Relaxed structures: Sc2Te3

One point defect at a time was put into Sc2Te3: Te vacancy (site 2 of 2); Sc interstitial; Te interstitial. The perfect cell has 30 atoms. Its lattice was held, and the atoms relaxed.

Sc2Te3 (C2/m), relaxed in r2SCAN:
{"group": "C2/m", "cell": {"a": 7.174, "b": 12.419, "c": 7.213, "beta": 109.51}, "sites": [["Sc", "2a", 0, 0, 0], ["Sc", "2d", 0, 0.5, 0.5], ["Sc", "4g", 0, 0.3353, 0], ["Te", "4i", 0.2488, 0.5, 0.2524], ["Te", "8j", 0.2489, 0.3346, 0.7521]]}

Sc2Te3 (C2/m), relaxed in PBEsol:
{"group": "C2/m", "cell": {"a": 7.025, "b": 12.163, "c": 7.08, "beta": 109.49}, "sites": [["Sc", "2a", 0, 0, 0], ["Sc", "2d", 0, 0.5, 0.5], ["Sc", "4g", 0, 0.336, 0], ["Te", "4i", 0.2435, 0, 0.7417], ["Te", "8j", 0.2495, 0.332, 0.7465]]}

A neutral Te vacancy (site 2 of 2) in Sc2Te3 (C2/m), 30-atom cell, relaxed in r2SCAN:
29
Lattice="1.1752 -6.2095 6.7992 1.1752 6.2095 6.7992 -9.585 0 6.7956" pbc="T T T"
Te -2.39 0.004 1.71
Sc -4.754 -0.035 3.422
Te 0.004 -4.125 5.082
Te 0.017 -0.019 5.051
Te -3.608 2.057 5.108
Sc -2.418 -0.01 6.795
Sc 1.174 2.042 6.791
Sc 0.888 -2.05 6.893
Sc -5.808 1.838 6.917
Te -8.37 -2.047 8.5
Te -1.208 2.046 8.482
Te -4.75 -4.072 8.574
Te -1.32 -2.066 8.578
Te -4.793 -0.132 8.632
Sc -7.354 0.206 9.977
Sc -0.03 0.017 10.206
Te -5.975 -6.17 11.887
Te 1.158 -2.064 11.895
Te -2.441 -0.009 11.898
Te -6.013 1.964 11.899
Te -2.438 4.128 11.899
Sc -1.218 -2.047 13.607
Sc 2.329 -0.01 13.564
Sc -1.228 2.043 13.588
Sc -4.834 4.148 13.567
Sc -4.687 0.185 13.747
Te -7.178 -4.034 15.121
Te -3.657 -2.055 15.231
Te -7.228 -0.064 15.223

A neutral Te vacancy (site 2 of 2) in Sc2Te3 (C2/m), 30-atom cell, relaxed in PBEsol:
29
Lattice="1.1491 -6.0817 6.6746 1.1491 6.0817 6.6746 -9.3881 0 6.6739" pbc="T T T"
Te -2.303 0.002 1.722
Sc -4.658 -0.033 3.363
Te -0.03 -0.009 4.913
Te 0.019 -4.009 4.952
Te -0.002 4.03 4.968
Sc -2.366 -0.015 6.672
Sc 1.144 1.988 6.667
Sc 0.855 -1.988 6.767
Sc -5.695 1.793 6.765
Te -8.216 -2.042 8.382
Te -1.204 2.034 8.365
Te -4.663 -3.954 8.455
Te -1.321 -2.058 8.469
Te -4.654 -0.122 8.502
Sc -7.19 0.178 9.799
Sc -0.031 0.013 10.017
Te -2.357 -4.04 11.649
Te -2.426 -0.005 11.639
Te -5.875 1.952 11.647
Te -2.374 4.007 11.644
Sc 2.275 -0.009 13.317
Sc -1.201 1.992 13.344
Sc -4.735 4.068 13.319
Sc -1.197 -1.994 13.358
Sc -4.584 0.184 13.498
Te -7.044 -3.925 14.883
Te -3.602 -2.043 14.986
Te -7.047 -0.064 14.99
Te -4.749 0.03 18.301

A neutral Sc interstitial in Sc2Te3 (C2/m), 30-atom cell, relaxed in r2SCAN:
31
Lattice="1.1752 -6.2095 6.7992 1.1752 6.2095 6.7992 -9.585 0 6.7956" pbc="T T T"
Sc -4.744 0.033 3.414
Te -3.618 -2.055 5.11
Te 0.001 0.018 5.085
Te -3.598 2.074 5.105
Sc -5.972 -2.047 6.833
Sc 1.149 -2.047 6.763
Sc -2.412 0.003 6.798
Sc -5.983 2.067 6.787
Sc 1.16 2.067 6.809
Sc 1.132 6.194 6.811
Te -1.205 -2.055 8.486
Te -4.824 0.018 8.511
Te -8.406 2.064 8.512
Te -1.225 2.074 8.491
Te -4.788 4.121 8.532
Te -1.224 6.201 8.505
Sc -7.204 -0.061 10.196
Sc -0.079 0.033 10.182
Sc -7.204 4.134 10.196
Te -6.016 -2.07 11.914
Te 1.14 -2.088 11.863
Te -2.424 -0.009 11.89
Te 1.151 2.048 11.901
Te -6.002 2.064 11.88
Sc -1.236 -2.063 13.597
Sc -4.779 -0.015 13.584
Sc -1.236 2.05 13.597
Te -7.205 0.011 15.315
Te -3.623 2.048 15.294
Te -7.217 4.139 15.277
Te -4.853 0.011 18.675

A neutral Sc interstitial in Sc2Te3 (C2/m), 30-atom cell, relaxed in PBEsol:
31
Lattice="1.1491 -6.0817 6.6746 1.1491 6.0817 6.6746 -9.3881 0 6.6739" pbc="T T T"
Te -2.311 -0.004 1.72
Sc -4.653 0.035 3.355
Te -0.043 0.014 4.944
Sc 1.131 -1.984 6.647
Sc -5.857 -1.984 6.702
Sc -2.363 0.006 6.674
Sc -5.866 2.016 6.687
Sc 1.139 2.016 6.662
Te -4.718 -4.042 8.378
Te -1.198 -2.041 8.367
Te -4.683 0.014 8.405
Te -8.283 2.017 8.371
Te -1.209 2.066 8.364
Te -4.661 3.99 8.418
Sc -7.057 -0.052 10.011
Sc -0.074 0.035 9.994
Sc -7.057 4.036 10.011
Te 1.084 -2.091 11.606
Te -2.416 -0.004 11.629
Te 1.14 2.04 11.645
Te -2.368 -4.016 11.659
Te -5.875 -2.057 11.668
Te -5.831 2.017 11.651
Te -2.379 4.041 11.656
Sc -1.214 -1.997 13.349
Sc 2.246 -0.035 13.335
Sc -1.214 1.998 13.349
Sc -4.674 -0.035 13.363
Te -7.091 4.024 15.029
Te -7.034 0.05 15.063
Te -4.782 0.05 18.309

A neutral Te interstitial in Sc2Te3 (C2/m), 30-atom cell, relaxed in r2SCAN:
31
Lattice="1.1752 -6.2095 6.7992 1.1752 6.2095 6.7992 -9.585 0 6.7956" pbc="T T T"
Sc -4.652 0.014 3.363
Te 0.053 -0.09 5.009
Te 0.033 -4.137 5.088
Te -3.542 -2.041 5.075
Te -6.913 0.17 5.165
Sc 1.129 2.252 6.535
Sc -5.88 -2.044 6.818
Sc -2.363 0.046 6.766
Sc -2.505 4.13 6.92
Sc -5.99 2.153 6.99
Te -1.201 -1.994 8.349
Te -8.311 -2.023 8.429
Te -1.104 2.049 8.449
Te -1.128 6.177 8.439
Te -4.703 -4.14 8.482
Te -4.741 0.012 8.542
Te -8.354 2.13 8.575
Te -4.821 4.203 8.618
Sc -7.126 -0.02 10.216
Sc 0.137 -0.146 10.275
Te 0.179 -2.935 11.421
Te -5.949 -2.053 11.933
Te -2.348 -0.01 11.893
Te -5.852 2.017 11.88
Te -2.602 -4.145 11.969
Sc -1.166 2.036 13.544
Sc -8.248 -6.065 13.641
Sc -8.352 -2.011 13.562
Sc -4.77 0.017 13.616
Te -7.282 0.211 15.088
Te -7.021 -1.566 18.147

A neutral Te interstitial in Sc2Te3 (C2/m), 30-atom cell, relaxed in PBEsol:
31
Lattice="1.1491 -6.0817 6.6746 1.1491 6.0817 6.6746 -9.3881 0 6.6739" pbc="T T T"
Te -2.201 -0.039 1.636
Sc -4.523 0.016 3.283
Te 0.015 -0.098 4.889
Te 0.049 -4.021 4.952
Sc 1.103 2.232 6.408
Sc -2.323 0.064 6.632
Sc -5.758 -1.991 6.685
Sc -2.46 4.043 6.799
Sc -5.896 2.116 6.91
Te -1.208 -1.968 8.227
Te -8.157 -2.015 8.305
Te -1.087 2.026 8.34
Te -4.622 -4.023 8.365
Te -4.607 0.011 8.426
Te -8.236 2.098 8.468
Te -4.739 4.091 8.524
Sc -6.984 -0.021 10.033
Sc 0.12 -0.138 10.101
Te 0.161 -2.927 11.168
Te -2.343 -0.018 11.638
Te -5.7 1.995 11.631
Te -2.297 4.05 11.622
Te -5.626 -5.88 11.709
Te -2.588 -4.013 11.731
Te -5.817 -2.038 11.698
Sc -8.185 -1.969 13.333
Sc -1.14 1.978 13.299
Sc -8.064 -5.953 13.359
Sc -4.667 0.008 13.387
Te -7.114 0.227 14.847
Te -6.825 -1.57 17.748
